Relaxed structures: Mg3IrCu

Films of Mg3IrCu were cut with (001), (010) or (110) faces. Each has the bulk's composition, and bare surfaces. Indices refer to the conventional cell of the ordered crystal (Cmcm). On the tetragonal axes of the simpler crystal in which Cu and Ir aren't told apart, (001) is of the type {110}, (010) is of the type {001} and (110) is of the type {112}. The in-plane lattice was held at the bulk's, and all atoms relaxed.

Mg3IrCu (Cmcm), relaxed in PBEsol:
{"group": "Cmcm", "cell": {"a": 4.447, "b": 16.357, "c": 4.437}, "sites": [["Cu", "4c", 0, 0.3381, 0.25], ["Ir", "4c", 0, 0.155, 0.25], ["Mg", "4c", 0, 0.0652, 0.75], ["Mg", "4c", 0, 0.2493, 0.75], ["Mg", "4c", 0, 0.4309, 0.75]]}

The (001) surface of Mg3IrCu (Cmcm), 8.9 Å film, relaxed in r2SCAN:
20
Lattice="8.4848 -0.0024 0 -1.1694 4.3007 0 0 0 19.6564" pbc="T T F"
Mg 3.923 1.067 6.11
Mg 6.684 1.817 6.193
Mg 0.793 0.216 6.48
Cu 2.094 2.879 6.726
Ir 4.776 3.608 6.711
Ir 2.498 0.679 8.409
Cu 5.267 1.432 8.398
Mg 0.494 2.444 8.716
Mg 3.376 3.227 8.919
Mg 6.159 3.984 8.875
Mg 3.939 1.071 10.737
Mg 1.157 0.315 10.782
Mg 6.822 1.855 10.941
Ir 4.817 3.619 11.247
Cu 2.048 2.866 11.259
Ir 2.539 0.69 12.945
Cu 5.221 1.42 12.93
Mg 6.522 4.083 13.176
Mg 0.631 2.481 13.464
Mg 3.393 3.232 13.546

The (001) surface of Mg3IrCu (Cmcm), 8.9 Å film, relaxed in PBEsol:
20
Lattice="8.4753 0.0002 0 -1.1667 4.2911 0 0 0 19.6564" pbc="T T F"
Mg 3.884 1.056 6.018
Mg 6.644 1.807 6.138
Mg 0.739 0.201 6.485
Cu 2.107 2.877 6.74
Ir 4.748 3.595 6.713
Ir 2.506 0.681 8.349
Cu 5.193 1.412 8.295
Mg 0.494 2.438 8.719
Mg 6.11 3.965 8.903
Mg 3.355 3.216 8.951
Mg 3.953 1.075 10.705
Mg 1.199 0.326 10.753
Mg 6.814 1.853 10.937
Ir 4.802 3.61 11.307
Cu 2.115 2.879 11.361
Ir 2.56 0.696 12.943
Cu 5.201 1.414 12.917
Mg 6.569 4.09 13.172
Mg 0.664 2.485 13.519
Mg 3.425 3.235 13.639

The (010) surface of Mg3IrCu (Cmcm), 16.4 Å film, relaxed in r2SCAN:
20
Lattice="4.4478 0 0 0 4.4569 0 0 0 27.2228" pbc="T T F"
Mg 1.112 0 6.557
Mg 3.336 2.228 6.561
Ir 3.336 0 7.933
Cu 1.112 2.228 8.074
Mg 1.112 0 9.516
Mg 3.336 2.228 9.529
Cu 3.336 0 10.98
Ir 1.112 2.228 11.076
Mg 1.112 0 12.487
Mg 3.336 2.228 12.544
Mg 3.336 0 14.736
Mg 1.112 2.228 14.679
Ir 3.336 2.228 16.147
Cu 1.112 0 16.243
Mg 3.336 0 17.707
Mg 1.112 2.228 17.694
Cu 3.336 2.228 19.148
Ir 1.112 0 19.29
Mg 3.336 0 20.666
Mg 1.112 2.228 20.662

The (010) surface of Mg3IrCu (Cmcm), 16.4 Å film, relaxed in PBEsol:
20
Lattice="4.4374 0 0 0 4.4469 0 0 0 27.2228" pbc="T T F"
Mg 1.109 0 6.552
Mg 3.328 2.223 6.556
Ir 3.328 0 7.942
Cu 1.109 2.223 8.09
Mg 1.109 0 9.517
Mg 3.328 2.223 9.529
Cu 3.328 0 10.972
Ir 1.109 2.223 11.07
Mg 1.109 0 12.486
Mg 3.328 2.223 12.543
Mg 3.328 0 14.737
Mg 1.109 2.223 14.68
Ir 3.328 2.223 16.152
Cu 1.109 0 16.251
Mg 3.328 0 17.706
Mg 1.109 2.223 17.694
Cu 3.328 2.223 19.133
Ir 1.109 0 19.281
Mg 3.328 0 20.671
Mg 1.109 2.223 20.667

The (110) surface of Mg3IrCu (Cmcm), 8.6 Å film, relaxed in r2SCAN:
20
Lattice="4.4478 0 0 0 8.4848 0 0 0 20.9898" pbc="T T F"
Mg 3.336 7.696 6.247
Mg 3.336 4.81 6.975
Cu 1.112 6.24 7.167
Mg 3.336 2.109 7.857
Ir 1.112 3.619 7.968
Mg 1.112 0.116 8.503
Ir 3.336 7.105 8.704
Cu 3.336 4.222 9.552
Mg 1.112 5.721 9.633
Mg 1.112 2.906 10.424
Mg 3.336 0.599 10.566
Mg 3.336 6.269 11.356
Cu 1.112 7.768 11.438
Ir 1.112 4.884 12.286
Mg 3.336 3.388 12.487
Ir 3.336 8.37 13.022
Mg 1.112 1.396 13.133
Cu 3.336 5.749 13.822
Mg 1.112 7.179 14.014
Mg 1.112 4.294 14.743

The (110) surface of Mg3IrCu (Cmcm), 8.6 Å film, relaxed in PBEsol:
20
Lattice="4.4374 0 0 0 8.4753 0 0 0 20.9898" pbc="T T F"
Mg 3.328 7.722 6.231
Mg 3.328 4.8 6.88
Cu 1.109 6.225 7.179
Mg 3.328 2.116 7.854
Ir 1.109 3.649 7.958
Mg 1.109 0.114 8.494
Ir 3.328 7.068 8.674
Cu 3.328 4.276 9.439
Mg 1.109 5.744 9.65
Mg 1.109 2.95 10.424
Mg 3.328 0.55 10.566
Mg 3.328 6.231 11.34
Cu 1.109 7.7 11.551
Ir 1.109 4.908 12.316
Mg 3.328 3.386 12.496
Ir 3.328 8.326 13.032
Mg 1.109 1.385 13.136
Cu 3.328 5.75 13.811
Mg 1.109 7.176 14.11
Mg 1.109 4.254 14.759
